Relaxed structures: InSe

In InSe, one Se atom in 14 (site 2 of 2) was replaced by Mg, Cr or Pb. All runs used one cell of 28 atoms, in which the atoms and the lattice relaxed.

Mg substituting for Se (site 2 of 2) in InSe (R3m), 1 in 14, relaxed in r2SCAN+D3(BJ):
{"group": "R3", "cell": {"a": 10.638, "c": 24.779}, "sites": [["In", "3a", 0, 0, 0.0051], ["In", "3a", 0, 0, 0.8936], ["In", "9b", 0.0368, 0.2007, 0.5537], ["In", "9b", 0.0465, 0.23, 0.6691], ["In", "9b", 0.1412, 0.7167, 0.0019], ["In", "9b", 0.1453, 0.7185, 0.8899], ["Mg", "3a", 0, 0, 0.4541], ["Se", "3a", 0, 0, 0.7266], ["Se", "9b", 0.0469, 0.23, 0.3902], ["Se", "9b", 0.0522, 0.242, 0.1749], ["Se", "9b", 0.1425, 0.7171, 0.7213], ["Se", "9b", 0.1457, 0.7197, 0.5108]]}

Mg substituting for Se (site 2 of 2) in InSe (R3m), 1 in 14, relaxed in rVV10:
{"group": "R3", "cell": {"a": 10.9, "c": 24.816}, "sites": [["In", "3a", 0, 0, 0.0067], ["In", "3a", 0, 0, 0.8931], ["In", "9b", 0.0384, 0.2031, 0.5527], ["In", "9b", 0.048, 0.2304, 0.6708], ["In", "9b", 0.1409, 0.7172, 0.0024], ["In", "9b", 0.1456, 0.7191, 0.8884], ["Mg", "3a", 0, 0, 0.4535], ["Se", "3a", 0, 0, 0.7296], ["Se", "9b", 0.0471, 0.2297, 0.3914], ["Se", "9b", 0.0525, 0.2416, 0.1728], ["Se", "9b", 0.1421, 0.7154, 0.7238], ["Se", "9b", 0.1456, 0.7179, 0.5084]]}

Mg substituting for Se (site 2 of 2) in InSe (R3m), 1 in 14, relaxed in r2SCAN+rVV10:
{"group": "R3", "cell": {"a": 10.627, "c": 24.776}, "sites": [["In", "3a", 0, 0, 0.1063], ["In", "3a", 0, 0, 0.9947], ["In", "9b", 0.05, 0.8078, 0.6649], ["In", "9b", 0.052, 0.8119, 0.7769], ["In", "9b", 0.1499, 0.4364, 0.9975], ["In", "9b", 0.1695, 0.4659, 0.1128], ["Mg", "3a", 0, 0, 0.5458], ["Se", "3a", 0, 0, 0.2732], ["Se", "9b", 0.0502, 0.809, 0.945], ["Se", "9b", 0.0532, 0.8126, 0.1562], ["Se", "9b", 0.1435, 0.4245, 0.492], ["Se", "9b", 0.15, 0.4364, 0.2765]]}

Cr substituting for Se (site 2 of 2) in InSe (R3m), 1 in 14, spin-polarized, relaxed in r2SCAN+D3(BJ):
{"group": "R3", "cell": {"a": 10.599, "c": 24.527}, "sites": [["Cr", "3a", 0, 0, 0.4639], ["In", "3a", 0, 0, 0.0051], ["In", "3a", 0, 0, 0.8928], ["In", "9b", 0.0347, 0.2, 0.5525], ["In", "9b", 0.0431, 0.2294, 0.6687], ["In", "9b", 0.1419, 0.7163, 0.0026], ["In", "9b", 0.1457, 0.7196, 0.8898], ["Se", "3a", 0, 0, 0.7264], ["Se", "9b", 0.0468, 0.2295, 0.391], ["Se", "9b", 0.0531, 0.2415, 0.1734], ["Se", "9b", 0.1436, 0.7197, 0.7212], ["Se", "9b", 0.1458, 0.7219, 0.5096]]}

Cr substituting for Se (site 2 of 2) in InSe (R3m), 1 in 14, spin-polarized, relaxed in rVV10:
{"group": "R3", "cell": {"a": 10.87, "c": 24.449}, "sites": [["Cr", "3a", 0, 0, 0.5377], ["In", "3a", 0, 0, 0.1073], ["In", "3a", 0, 0, 0.9926], ["In", "9b", 0.0496, 0.8081, 0.6626], ["In", "9b", 0.0527, 0.8122, 0.7778], ["In", "9b", 0.1473, 0.4367, 0.9977], ["In", "9b", 0.1679, 0.4658, 0.1172], ["Se", "3a", 0, 0, 0.2719], ["Se", "9b", 0.0526, 0.8124, 0.1591], ["Se", "9b", 0.0535, 0.8105, 0.9429], ["Se", "9b", 0.146, 0.427, 0.4954], ["Se", "9b", 0.1521, 0.4392, 0.2728]]}

Cr substituting for Se (site 2 of 2) in InSe (R3m), 1 in 14, spin-polarized, relaxed in r2SCAN+rVV10:
{"group": "R3", "cell": {"a": 10.59, "c": 24.514}, "sites": [["Cr", "3a", 0, 0, 0.5362], ["In", "3a", 0, 0, 0.1071], ["In", "3a", 0, 0, 0.9948], ["In", "9b", 0.0496, 0.8086, 0.6641], ["In", "9b", 0.053, 0.8124, 0.7769], ["In", "9b", 0.147, 0.4371, 0.998], ["In", "9b", 0.1681, 0.4668, 0.1142], ["Se", "3a", 0, 0, 0.2734], ["Se", "9b", 0.0531, 0.8102, 0.9452], ["Se", "9b", 0.0553, 0.8126, 0.1573], ["Se", "9b", 0.1449, 0.4251, 0.4936], ["Se", "9b", 0.1507, 0.4371, 0.2754]]}

Pb substituting for Se (site 2 of 2) in InSe (R3m), 1 in 14, relaxed in r2SCAN+D3(BJ):
{"group": "R3", "cell": {"a": 10.842, "c": 24.701}, "sites": [["In", "3a", 0, 0, 0.0054], ["In", "3a", 0, 0, 0.8934], ["In", "9b", 0.0487, 0.2441, 0.667], ["In", "9b", 0.0545, 0.2624, 0.5524], ["In", "9b", 0.1365, 0.7039, 0.8904], ["In", "9b", 0.1412, 0.7118, 0.0028], ["Pb", "3a", 0, 0, 0.5097], ["Se", "3a", 0, 0, 0.7126], ["Se", "9b", 0.0348, 0.2248, 0.1728], ["Se", "9b", 0.0447, 0.2343, 0.3865], ["Se", "9b", 0.1407, 0.714, 0.7195], ["Se", "9b", 0.1427, 0.7009, 0.5066]]}

Pb substituting for Se (site 2 of 2) in InSe (R3m), 1 in 14, relaxed in rVV10:
{"group": "R3", "cell": {"a": 11.037, "c": 24.861}, "sites": [["In", "3a", 0, 0, 0.1071], ["In", "3a", 0, 0, 0.9932], ["In", "9b", 0.0432, 0.8065, 0.7783], ["In", "9b", 0.0476, 0.8072, 0.6646], ["In", "9b", 0.144, 0.4275, 0.9959], ["In", "9b", 0.146, 0.4298, 0.1127], ["Pb", "3a", 0, 0, 0.5185], ["Se", "3a", 0, 0, 0.2788], ["Se", "9b", 0.042, 0.8115, 0.1601], ["Se", "9b", 0.0455, 0.8068, 0.9441], ["Se", "9b", 0.1412, 0.4325, 0.4939], ["Se", "9b", 0.1455, 0.4327, 0.2795]]}

Pb substituting for Se (site 2 of 2) in InSe (R3m), 1 in 14, relaxed in r2SCAN+rVV10:
{"group": "R3", "cell": {"a": 10.832, "c": 24.634}, "sites": [["In", "3a", 0, 0, 0.1067], ["In", "3a", 0, 0, 0.9944], ["In", "9b", 0.0372, 0.8032, 0.7766], ["In", "9b", 0.0452, 0.8079, 0.6638], ["In", "9b", 0.1259, 0.4049, 0.1143], ["In", "9b", 0.138, 0.4227, 0.9994], ["Pb", "3a", 0, 0, 0.4913], ["Se", "3a", 0, 0, 0.2867], ["Se", "9b", 0.0344, 0.8096, 0.1605], ["Se", "9b", 0.0472, 0.8073, 0.9467], ["Se", "9b", 0.1432, 0.4416, 0.4944], ["Se", "9b", 0.1439, 0.4325, 0.2796]]}
